Orthorhombic MgFePd2 from first principles

This crystal was built from MgFePt2 (Pmmm) by replacing Pt by Pd.

Method
Structure relaxed by PBEsol in the program VASP. Also run on that structure: TPSS (Quantum ESPRESSO). Relaxed separately: the machine-learned potential PET-OMat-S.

Computing times, on virtual CPUs of a shared AMD EPYC server
Method | k-points | One run
PBEsol (VASP) | 14×11×7 | not given
TPSS (Quantum ESPRESSO) | 14×11×7 | 5.1 min on 16 CPUs
MS-PBEl (VASP) | 14×11×7 | not given
PET-OMat-S | n/a | under 1 s on 1 CPU
PBEsol+DMFT (w2dynamics) | 12×10×6 | not given
One run is the wall time to compute the 4-atom cell from scratch, at fixed geometry with those k-points, plus any analysis of its bands, orbitals and charges, which differs between methods. DMFT's k-points and times are for primitive cells, which can have fewer atoms, and one run covers its bands and all the iterations of its loop.

The anisotropy is the energy with the spins across an axis, as a mean over such directions, less that with them along it. Here that axis is the orthorhombic axis of 5.80 Å. It is the spin-orbit part alone, with no dipolar or shape energy, for a perfectly ordered crystal at 0 K, from the magnetic force theorem on a finer k-mesh than the one listed (in the first method, 23×19×11). In tests on 17 metals, PBEsol gave the measured sign for 16, but came within a factor of two for only 10. Bulk MgFePd2 (MgFePd2) was computed with parallel spins. At its relaxed geometry under PBEsol, the lower of two antiparallel starts ends about 25 meV per magnetic atom lower, so the moment, gap and stability given are not the ground state's.

Structure
The crystal is orthorhombic (Pmmm). Its primitive cell in POSCAR format:
MgFePd2
1.0
2.8396 0 0
0 3.4933 0
0 0 5.8029
Mg Fe Pd
1 1 2
Direct
0 0 0
0 0 0.5
0.5 0.5 0.2627
0.5 0.5 0.7373

Properties
Property | PBEsol | PET-OMat-S | TPSS
Formation energy (eV/atom) | −0.298 | −0.328 | n/a
Spin moment per atom (μB) | 0.85 | n/a | 0.88
Volume per atom (Å³) | 14.39 | 15.09 | n/a
Magnetocrystalline anisotropy (positive for an easy axis), in meV/atom | 0.062 | n/a | n/a

It has no band gap in PBEsol, and the states at the Fermi level are mainly Fe d and Pd d. The force field EAM has no result, as it relaxes the crystal to another structure. Dynamical mean-field theory (PBEsol+DMFT in w2dynamics; U = 6.6 eV and J = 0.82 eV on Fe d; U = 5.1 eV and J = 0.7 eV on Pd d) describes the paramagnet at 600 K. Such results depend on U and J. The paramagnet is a metal whose carriers scatter strongly off the large moments of Fe, so no mass enhancement is given. It has unscreened d moments of up to 2.8 μB.

Stability
At 0 K, PET-OMat-S finds it unstable, with imaginary vibration in a supercell of 64 atoms (down to 50i cm⁻¹).